Relaxed structures: TiGeSi

Films of TiGeSi with (010) faces were cut to different thicknesses. Each has the bulk's composition, and bare surfaces. Indices refer to the conventional cell of the ordered crystal (P21/c). The in-plane lattice was held at the bulk's, and all atoms relaxed.

TiGeSi (P21/c), relaxed in PBEsol (GPAW):
{"group": "P2_1/c", "cell": {"a": 6.013, "b": 4.878, "c": 6.005, "beta": 91.74}, "sites": [["Ge", "4e", 0.4099, 0.1334, 0.1658], ["Si", "4e", 0.0771, 0.1152, 0.8337], ["Ti", "4e", 0.2434, 0.6253, 0.9996]]}

The (010) surface of TiGeSi (P21/c), 4.9 Å film, relaxed in PBEsol (GPAW):
12
Lattice="6.0053 0.0014 0 -0.184 6.0103 0 0 0 16.7414" pbc="T T F"
Ge 1.747 3.309 6.611
Ti -0.034 1.445 6.671
Si 3.939 5.76 6.788
Ge 3.982 2.557 7.639
Si 1.959 0.433 7.662
Ti -0.133 4.53 7.877
Ti 2.869 4.531 8.865
Si 4.961 0.434 9.08
Ge 0.979 2.556 9.102
Si 0.936 5.759 9.954
Ti 2.968 1.445 10.07
Ge 4.75 3.31 10.131

The (010) surface of TiGeSi (P21/c), 7.3 Å film, relaxed in PBEsol (GPAW):
18
Lattice="6.0053 0.0014 0 -0.184 6.0103 0 0 0 19.18" pbc="T T F"
Ge 1.925 3.906 6.417
Ti 5.924 1.433 6.663
Si 3.779 5.66 6.7
Ge 3.879 2.629 7.56
Si 1.887 0.339 7.713
Ti 5.823 4.529 7.792
Ge 0.94 2.51 8.894
Si 5.045 0.521 9.006
Ti 2.875 4.549 9.071
Ti 2.946 1.462 10.109
Si 0.776 5.49 10.175
Ge 4.881 3.502 10.286
Ti -0.001 1.483 11.388
Si 3.934 5.673 11.467
Ge 1.942 3.383 11.62
Si 2.042 0.352 12.48
Ti -0.103 4.579 12.517
Ge 3.897 2.106 12.763

The (010) surface of TiGeSi (P21/c), 9.8 Å film, relaxed in PBEsol (GPAW):
24
Lattice="6.0053 0.0014 0 -0.184 6.0103 0 0 0 21.6187" pbc="T T F"
Ge 1.915 3.767 6.4
Ti 5.94 1.388 6.635
Si 3.787 5.592 6.669
Ge 3.921 2.578 7.562
Si 1.911 0.308 7.671
Ti 5.848 4.51 7.796
Ge 0.995 2.458 8.845
Si 5.008 0.482 8.989
Ti 2.881 4.519 9.017
Ti 2.976 1.458 10.16
Ge 4.927 3.485 10.191
Si 0.824 5.527 10.156
Ge 1.924 3.485 11.428
Ti -0.026 1.458 11.459
Si 3.827 5.528 11.462
Si 2.006 0.481 12.629
Ti -0.122 4.518 12.602
Ge 3.998 2.459 12.773
Ti 2.845 4.509 13.823
Si 4.914 0.308 13.948
Ge 0.919 2.577 14.057
Si 0.784 5.591 14.95
Ti 2.937 1.387 14.983
Ge 4.917 3.767 15.219
